Computed properties of Ru2HgGa (I4/mmm)

This crystal was modelled from Fe2ZnGa (I4/mmm) by replacing Fe by Ru, then replacing Zn by Hg.

The geometry is from PBEsol (our DFT code, 420 eV cutoff) under symmetry constraints. Values from the hybrid HSE06 (our DFT code), the machine-learned potential PET-OMat-S and r2SCAN (our DFT code) follow a separate relaxation.

Computing times, on virtual CPUs of a shared AMD EPYC server
Method | k-points | One run
PBEsol (our DFT code) | 10×10×10 | 56 s on 1 CPU
r2SCAN-L (VASP) | 10×10×10 | not given
r2SCAN (our DFT code) | 10×10×10 | 49 s on 1 CPU
HSE06 (our DFT code) | 8×8×8 | 40 s on 12 CPUs
PET-OMat-S | n/a | under 1 s on 1 CPU
PBEsol+DMFT (w2dynamics) | 10×10×10 | not given
One run is the wall time to compute the 8-atom cell from scratch, at fixed geometry with those k-points, plus any analysis of its bands, orbitals and charges, which differs between methods. DMFT's k-points and times are for primitive cells, which can have fewer atoms, and one run covers its bands and all the iterations of its loop.

A machine-learned potential finds that this structure, once disturbed, distorts and gains at least 164 meV per atom. HSE06 tends to make a metal's bands too wide and its moments too large, so a GGA is often nearer to measurement. The density of states is a broadened average over interpolated bands, and can be 20% or more from the value at the Fermi level itself.

Tetragonal, I4/mmm (No. 139), with a = 3.790 Å, c = 17.343 Å
Ru 4c (0, 1/2, 0), 4e (0, 0, 0.1126)
Hg 4d (0, 1/2, 1/4)
Ga 4e (0, 0, 0.3959)

At 0 K, PBEsol finds it unstable, with imaginary vibration at the zone centre (down to 45i cm⁻¹). In PBEsol it is unstable against its elements.

Property | PBEsol | HSE06 | PET-OMat-S | r2SCAN
Formation energy (eV/atom) | 0.209 | 0.212 | 0.249 | 0.243
Volume per atom (Å³) | 15.57 | 15.73 | 16.34 | 15.93
Density of states at E_F (states/eV per atom) | 1.09 | 0.66 | n/a | 1.05
Highest phonon at Γ (cm⁻¹) | 224 | n/a | 205 | 221

It has no band gap in PBEsol, and the states at the Fermi level are mainly Ru d. It has none in HSE06 either. Dynamical mean-field theory (PBEsol+DMFT in w2dynamics; U = 4.7 eV and J = 0.62 eV on Ru d) describes the paramagnet at 600 K. Such results depend on U and J. The paramagnet is a Fermi liquid. It has a mass enhancement of 1.3 and no large unscreened d moment.